Relaxed structures: Ba6CaMg

Films of Ba6CaMg with (100) faces were cut to different thicknesses. Each has the bulk's composition, and bare surfaces. Indices refer to the conventional cell of the ordered crystal (I4/mmm). On the tetragonal axes of the simpler crystal in which Mg and Ca aren't told apart, (100) is of the type {110}. The in-plane lattice was held at the bulk's, and all atoms relaxed.

Ba6CaMg (I4/mmm), relaxed in r2SCAN (doubtful: it relaxed to a cell whose proportions differ from the given one's by over 8%):
{"group": "I4/mmm", "cell": {"a": 6.38, "c": 22.576}, "sites": [["Ba", "4e", 0, 0, 0.2462], ["Ba", "8g", 0, 0.5, 0.1017], ["Ca", "2a", 0, 0, 0], ["Mg", "2b", 0, 0, 0.5]]}

The (100) surface of Ba6CaMg (I4/mmm), 6.4 Å film, relaxed in PBEsol:
16
Lattice="20.2194 0 0 0 6.3503 0 0 0 16.1754" pbc="T T F"
Ba 7.74 0 6.277
Ba 12.48 0 6.277
Ba 5.019 3.175 6.545
Ca 10.11 3.175 6.473
Ba 15.2 3.175 6.545
Ba 2.126 0 6.572
Ba 18.093 0 6.572
Mg 0 3.175 7.322
Mg 10.11 0 8.853
Ba 5.091 0 9.631
Ba 15.129 0 9.631
Ba 7.983 3.175 9.604
Ba 12.236 3.175 9.604
Ca 0 0 9.702
Ba 2.37 3.175 9.898
Ba 17.849 3.175 9.898

The (100) surface of Ba6CaMg (I4/mmm), 6.4 Å film, relaxed in r2SCAN:
16
Lattice="22.5402 0 0 0 6.3849 0 0 0 16.1754" pbc="T T F"
Ba 8.686 0 6.252
Ba 13.854 0 6.252
Ca 11.27 3.192 6.425
Ba 5.62 3.192 6.503
Ba 16.92 3.192 6.503
Ba 2.285 0 6.616
Ba 20.256 0 6.616
Mg 0 3.192 7.449
Mg 11.27 0 8.727
Ba 8.986 3.192 9.559
Ba 13.555 3.192 9.559
Ba 5.65 0 9.672
Ba 16.89 0 9.672
Ca 0 0 9.75
Ba 2.584 3.192 9.923
Ba 19.956 3.192 9.923

The (100) surface of Ba6CaMg (I4/mmm), 9.5 Å film, relaxed in PBEsol:
24
Lattice="20.2194 0 0 0 6.3503 0 0 0 19.3508" pbc="T T F"
Ca 10.11 3.175 6.342
Ba 2.132 0 6.448
Ba 18.087 0 6.448
Ba 5.154 3.175 6.381
Ba 15.065 3.175 6.381
Ba 7.897 0 6.776
Ba 12.322 0 6.776
Mg 0 3.175 6.984
Ca 0 0 9.675
Ba 4.938 0 9.675
Mg 10.11 0 9.675
Ba 15.282 0 9.675
Ba 2.3 3.175 9.675
Ba 7.979 3.175 9.675
Ba 12.24 3.175 9.675
Ba 17.92 3.175 9.675
Mg 0 3.175 12.366
Ba 7.897 0 12.575
Ba 12.322 0 12.575
Ba 2.132 0 12.903
Ba 18.087 0 12.903
Ba 5.154 3.175 12.97
Ca 10.11 3.175 13.009
Ba 15.065 3.175 12.97

The (100) surface of Ba6CaMg (I4/mmm), 9.5 Å film, relaxed in r2SCAN:
24
Lattice="22.5402 0 0 0 6.3849 0 0 0 19.3508" pbc="T T F"
Ca 11.27 3.192 6.288
Ba 2.251 0 6.392
Ba 20.29 0 6.392
Ba 5.77 3.192 6.401
Ba 16.77 3.192 6.401
Ba 8.893 0 6.805
Ba 13.647 0 6.805
Mg 0 3.192 7.031
Ca 0 0 9.675
Ba 5.46 0 9.675
Mg 11.27 0 9.675
Ba 17.08 0 9.675
Ba 2.438 3.192 9.675
Ba 9.002 3.192 9.675
Ba 13.538 3.192 9.675
Ba 20.103 3.192 9.675
Mg 0 3.192 12.32
Ba 8.893 0 12.546
Ba 13.647 0 12.546
Ba 2.251 0 12.959
Ba 20.29 0 12.959
Ba 5.77 3.192 12.95
Ba 16.77 3.192 12.95
Ca 11.27 3.192 13.063

The (100) surface of Ba6CaMg (I4/mmm), 12.7 Å film, relaxed in PBEsol:
32
Lattice="20.2194 0 0 0 6.3503 0 0 0 22.5262" pbc="T T F"
Ca 10.11 3.175 6.276
Ba 2.117 0 6.427
Ba 18.103 0 6.427
Ba 5.102 3.175 6.477
Ba 15.118 3.175 6.477
Ba 7.926 0 6.728
Ba 12.294 0 6.728
Mg 0 3.175 7.024
Ca 0 0 9.589
Ba 8.029 3.175 9.602
Ba 12.191 3.175 9.602
Ba 4.937 0 9.667
Mg 10.11 0 9.687
Ba 15.282 0 9.667
Ba 2.211 3.175 9.777
Ba 18.008 3.175 9.777
Ba 7.898 0 12.749
Ba 12.321 0 12.749
Mg 0 3.175 12.84
Ba 2.081 0 12.924
Ba 18.138 0 12.924
Ba 5.172 3.175 12.86
Ca 10.11 3.175 12.937
Ba 15.047 3.175 12.86
Mg 10.11 0 15.502
Ba 2.184 3.175 15.799
Ba 18.035 3.175 15.799
Ba 5.008 0 16.049
Ba 15.211 0 16.049
Ba 7.993 3.175 16.099
Ba 12.227 3.175 16.099
Ca 0 0 16.25

The (100) surface of Ba6CaMg (I4/mmm), 12.7 Å film, relaxed in r2SCAN:
32
Lattice="22.5402 0 0 0 6.3849 0 0 0 22.5262" pbc="T T F"
Ca 11.27 3.192 6.213
Ba 2.275 0 6.376
Ba 20.266 0 6.376
Ba 5.754 3.192 6.47
Ba 16.787 3.192 6.47
Ba 8.926 0 6.716
Ba 13.614 0 6.716
Mg 0 3.192 7.076
Ca 0 0 9.514
Mg 11.27 0 9.642
Ba 9.053 3.192 9.602
Ba 13.487 3.192 9.602
Ba 5.499 0 9.659
Ba 17.041 0 9.659
Ba 2.379 3.192 9.785
Ba 20.161 3.192 9.785
Ba 8.891 0 12.741
Ba 13.649 0 12.741
Ba 2.217 0 12.924
Ba 20.323 0 12.924
Mg 0 3.192 12.884
Ba 5.771 3.192 12.867
Ba 16.769 3.192 12.867
Ca 11.27 3.192 13.012
Mg 11.27 0 15.451
Ba 2.344 3.192 15.81
Ba 20.196 3.192 15.81
Ba 5.517 0 16.056
Ba 17.024 0 16.056
Ba 8.995 3.192 16.15
Ba 13.545 3.192 16.15
Ca 0 0 16.313

The (100) surface of Ba6CaMg (I4/mmm), 15.9 Å film, relaxed in PBEsol:
40
Lattice="20.2194 0 0 0 6.3503 0 0 0 25.7015" pbc="T T F"
Ca 10.11 3.175 6.179
Ba 2.132 0 6.404
Ba 18.087 0 6.404
Ba 5.148 3.175 6.455
Ba 15.071 3.175 6.455
Ba 7.973 0 6.763
Ba 12.246 0 6.763
Mg 0 3.175 6.98
Ca 0 0 9.559
Ba 8.055 3.175 9.584
Ba 12.165 3.175 9.584
Ba 4.984 0 9.666
Ba 15.235 0 9.666
Ba 2.2 3.175 9.74
Ba 18.019 3.175 9.74
Mg 10.11 0 9.828
Ba 2.112 0 12.851
Ba 7.943 0 12.851
Ba 12.277 0 12.851
Ba 18.107 0 12.851
Mg 0 3.175 12.851
Ba 5.189 3.175 12.851
Ca 10.11 3.175 12.851
Ba 15.031 3.175 12.851
Mg 10.11 0 15.873
Ba 4.984 0 16.036
Ba 15.235 0 16.036
Ba 2.2 3.175 15.962
Ba 18.019 3.175 15.962
Ca 0 0 16.143
Ba 8.055 3.175 16.118
Ba 12.165 3.175 16.118
Mg 0 3.175 18.722
Ba 7.973 0 18.939
Ba 12.246 0 18.939
Ba 5.148 3.175 19.246
Ba 15.071 3.175 19.246
Ba 2.132 0 19.298
Ba 18.087 0 19.298
Ca 10.11 3.175 19.523

The (100) surface of Ba6CaMg (I4/mmm), 15.9 Å film, relaxed in r2SCAN:
40
Lattice="22.5402 0 0 0 6.3849 0 0 0 25.7015" pbc="T T F"
Ca 11.27 3.192 6.167
Ba 2.278 0 6.337
Ba 20.263 0 6.337
Ba 5.772 3.192 6.441
Ba 16.768 3.192 6.441
Ba 8.957 0 6.739
Ba 13.583 0 6.739
Mg 0 3.192 7.011
Ca 0 0 9.487
Ba 5.523 0 9.642
Ba 17.017 0 9.642
Ba 9.032 3.192 9.597
Ba 13.508 3.192 9.597
Ba 2.364 3.192 9.73
Ba 20.176 3.192 9.73
Mg 11.27 0 9.786
Ba 2.237 0 12.851
Ba 8.935 0 12.851
Ba 13.605 0 12.851
Ba 20.303 0 12.851
Mg 0 3.192 12.851
Ba 5.763 3.192 12.851
Ca 11.27 3.192 12.851
Ba 16.778 3.192 12.851
Mg 11.27 0 15.916
Ba 2.364 3.192 15.971
Ba 20.176 3.192 15.971
Ba 5.523 0 16.059
Ba 17.017 0 16.059
Ba 9.032 3.192 16.105
Ba 13.508 3.192 16.105
Ca 0 0 16.215
Mg 0 3.192 18.691
Ba 8.957 0 18.962
Ba 13.583 0 18.962
Ba 5.772 3.192 19.261
Ba 16.768 3.192 19.261
Ba 2.278 0 19.364
Ba 20.263 0 19.364
Ca 11.27 3.192 19.534
